Relaxed structures: MgSc5Pt4

One point defect at a time was put into MgSc5Pt4: Mg vacancy; Mg-on-Sc antisite (site 1 of 3); Sc vacancy (site 2 of 3). The perfect cell has 40 atoms. Its lattice was held, and the atoms relaxed.

MgSc5Pt4 (P4/mmm), relaxed in r2SCAN:
{"group": "P4/mmm", "cell": {"a": 3.337, "c": 16.825}, "sites": [["Mg", "1d", 0.5, 0.5, 0.5], ["Pt", "2h", 0.5, 0.5, 0.0958], ["Pt", "2h", 0.5, 0.5, 0.2891], ["Sc", "1a", 0, 0, 0], ["Sc", "2g", 0, 0, 0.19], ["Sc", "2g", 0, 0, 0.3775]]}

MgSc5Pt4 (P4/mmm), relaxed in PBEsol:
{"group": "P4/mmm", "cell": {"a": 3.341, "c": 16.281}, "sites": [["Mg", "1d", 0.5, 0.5, 0.5], ["Pt", "2h", 0.5, 0.5, 0.0953], ["Pt", "2h", 0.5, 0.5, 0.2885], ["Sc", "1a", 0, 0, 0], ["Sc", "2g", 0, 0, 0.1906], ["Sc", "2g", 0, 0, 0.3799]]}

A neutral Mg vacancy in MgSc5Pt4 (P4/mmm), 40-atom cell, relaxed in r2SCAN:
{"group": "I4/mmm", "cell": {"a": 6.674, "c": 33.65}, "sites": [["Mg", "2a", 0, 0, 0], ["Mg", "4c", 0, 0.5, 0], ["Pt", "4e", 0, 0, 0.09], ["Pt", "4e", 0, 0, 0.2061], ["Pt", "4e", 0, 0, 0.2997], ["Pt", "4e", 0, 0, 0.3905], ["Pt", "8g", 0, 0.5, 0.1052], ["Pt", "8g", 0, 0.5, 0.2009], ["Sc", "8f", 0.25, 0.25, 0.25], ["Sc", "16m", 0.2417, 0.2417, 0.4405], ["Sc", "16m", 0.245, 0.245, 0.1542]]}

A neutral Mg vacancy in MgSc5Pt4 (P4/mmm), 40-atom cell, relaxed in PBEsol:
{"group": "I4/mmm", "cell": {"a": 6.682, "c": 32.563}, "sites": [["Mg", "2a", 0, 0, 0], ["Mg", "4c", 0, 0.5, 0], ["Pt", "4e", 0, 0, 0.0947], ["Pt", "4e", 0, 0, 0.2034], ["Pt", "4e", 0, 0, 0.2984], ["Pt", "4e", 0, 0, 0.3911], ["Pt", "8g", 0, 0.5, 0.1053], ["Pt", "8g", 0, 0.5, 0.2017], ["Sc", "8f", 0.25, 0.25, 0.25], ["Sc", "16m", 0.2421, 0.2421, 0.4415], ["Sc", "16m", 0.2468, 0.2468, 0.1539]]}

A neutral Mg-on-Sc antisite (site 1 of 3) in MgSc5Pt4 (P4/mmm), 40-atom cell, relaxed in r2SCAN:
{"group": "I4/mmm", "cell": {"a": 6.674, "c": 33.65}, "sites": [["Mg", "2a", 0, 0, 0], ["Mg", "8f", 0.25, 0.25, 0.25], ["Pt", "16m", 0.2466, 0.2466, 0.4521], ["Pt", "16m", 0.2473, 0.2473, 0.144], ["Sc", "2b", 0, 0, 0.5], ["Sc", "4c", 0, 0.5, 0], ["Sc", "4e", 0, 0, 0.0927], ["Sc", "4e", 0, 0, 0.1883], ["Sc", "4e", 0, 0, 0.3122], ["Sc", "4e", 0, 0, 0.4051], ["Sc", "8g", 0, 0.5, 0.0946], ["Sc", "8g", 0, 0.5, 0.1882]]}

A neutral Mg-on-Sc antisite (site 1 of 3) in MgSc5Pt4 (P4/mmm), 40-atom cell, relaxed in PBEsol:
{"group": "I4/mmm", "cell": {"a": 6.682, "c": 32.563}, "sites": [["Mg", "2a", 0, 0, 0], ["Mg", "8f", 0.25, 0.25, 0.25], ["Pt", "16m", 0.2471, 0.2471, 0.4522], ["Pt", "16m", 0.2478, 0.2478, 0.144], ["Sc", "2b", 0, 0, 0.5], ["Sc", "4c", 0, 0.5, 0], ["Sc", "4e", 0, 0, 0.0932], ["Sc", "4e", 0, 0, 0.1896], ["Sc", "4e", 0, 0, 0.3105], ["Sc", "4e", 0, 0, 0.4046], ["Sc", "8g", 0, 0.5, 0.0951], ["Sc", "8g", 0, 0.5, 0.1897]]}
